Relaxed structures: Fe4CoAl5

In Fe4CoAl5, one Co atom in 4 was replaced by Mn or Au. All runs used one cell of 40 atoms, in which the atoms and the lattice relaxed.

Mn substituting for Co in Fe4CoAl5 (P4/mmm), 1 in 4, spin-polarized, relaxed in PBEsol:
{"group": "I4/mmm", "cell": {"a": 5.704, "c": 28.35}, "sites": [["Al", "8f", 0.25, 0.25, 0.25], ["Al", "16m", 0.2442, 0.2442, 0.4492], ["Al", "16m", 0.247, 0.247, 0.1497], ["Co", "2b", 0, 0, 0.5], ["Co", "4c", 0, 0.5, 0], ["Fe", "4e", 0, 0, 0.0971], ["Fe", "4e", 0, 0, 0.2004], ["Fe", "4e", 0, 0, 0.3008], ["Fe", "4e", 0, 0, 0.3983], ["Fe", "8g", 0, 0.5, 0.1003], ["Fe", "8g", 0, 0.5, 0.1999], ["Mn", "2a", 0, 0, 0]]}

Au substituting for Co in Fe4CoAl5 (P4/mmm), 1 in 4, spin-polarized, relaxed in PBEsol:
{"group": "I4/mmm", "cell": {"a": 5.724, "c": 28.469}, "sites": [["Al", "8f", 0.25, 0.25, 0.25], ["Al", "16m", 0.2393, 0.2393, 0.4468], ["Al", "16m", 0.2454, 0.2454, 0.1504], ["Au", "2a", 0, 0, 0], ["Co", "2b", 0, 0, 0.5], ["Co", "4c", 0, 0.5, 0], ["Fe", "4e", 0, 0, 0.099], ["Fe", "4e", 0, 0, 0.2012], ["Fe", "4e", 0, 0, 0.3006], ["Fe", "4e", 0, 0, 0.3957], ["Fe", "8g", 0, 0.5, 0.1011], ["Fe", "8g", 0, 0.5, 0.2003]]}

Au substituting for Co in Fe4CoAl5 (P4/mmm), 1 in 4, spin-polarized, relaxed in r2SCAN (doubtful):
{"group": "I4/mmm", "cell": {"a": 5.881, "c": 28.327}, "sites": [["Al", "8f", 0.25, 0.25, 0.25], ["Al", "16m", 0.2324, 0.2324, 0.149], ["Al", "16m", 0.2388, 0.2388, 0.4472], ["Au", "2a", 0, 0, 0], ["Co", "2b", 0, 0, 0.5], ["Co", "4c", 0, 0.5, 0], ["Fe", "4e", 0, 0, 0.0969], ["Fe", "4e", 0, 0, 0.2034], ["Fe", "4e", 0, 0, 0.3041], ["Fe", "4e", 0, 0, 0.3897], ["Fe", "8g", 0, 0.5, 0.1011], ["Fe", "8g", 0, 0.5, 0.2017]]}
